Ba2OFCl (Cmme)

This crystal was modelled from Pb2OFCl (Cmme) by replacing Pb by Ba.

Method
PBE: plane-wave DFT (VASP), gave the structure
HSE06@PBE: hybrid DFT (GPAW), at the PBE geometry
SevenNet-l3i5: machine-learned potential, relaxed for itself
MS2: meta-GGA DFT (GPAW), at the PBE geometry

Computing times, on virtual CPUs of a shared server
Method | k-points | One run
PBE (VASP) | 5×5×4 | not given
MS2 (GPAW) | 5×5×4 | 25 min on 8 CPUs
HSE06@PBE (GPAW) | 3×3×2 | 4.4 min on 4 CPUs
SevenNet-l3i5 | n/a | under 1 s on 1 CPU
One run is the wall time to compute the 10-atom cell from scratch, at fixed geometry with those k-points, plus any analysis of its bands, orbitals and charges, which differs between methods.

A machine-learned potential finds that this structure, once disturbed, distorts and gains at least 28 meV per atom.

Structure
The crystal is orthorhombic (Cmme). Its primitive cell in POSCAR format:
Ba2OFCl
1.0
-5.0613 -5.7314 0
7.6461 0.053 0
0 0 6.2598
O F Cl Ba
2 2 2 4
Direct
0.25 0.25 0
0.75 0.75 0
0.75 0.75 0.5
0.25 0.25 0.5
0.75 0.25 0.2163
0.25 0.75 0.7837
0.5959 0.4041 0.7756
0.4041 0.5959 0.2244
0.9041 0.0959 0.7756
0.0959 0.9041 0.2244

Ba has 4 Cl at 3.50 to 4.11, 2 F at 2.68 and 2 O at 2.49 Å.

Stability
At 0 K, SevenNet-l3i5 finds almost no stiffness against one strain.

Properties
Property | Method and value
Band gap (eV) | PBE gives 3.06, HSE06@PBE gives 4.56, MS2 gives 3.47
Formation energy (eV/atom) | PBE gives −2.931, SevenNet-l3i5 gives −2.958
Volume per atom (Å³) | PBE gives 27.26, SevenNet-l3i5 gives 27.00
Harmonic-mean electron mass (m_e) | PBE gives 0.501, MS2 gives 0.532

In PBE the gap is nearly direct; the valence edge is mainly O p; the conduction edge is mainly Ba s and Cl s.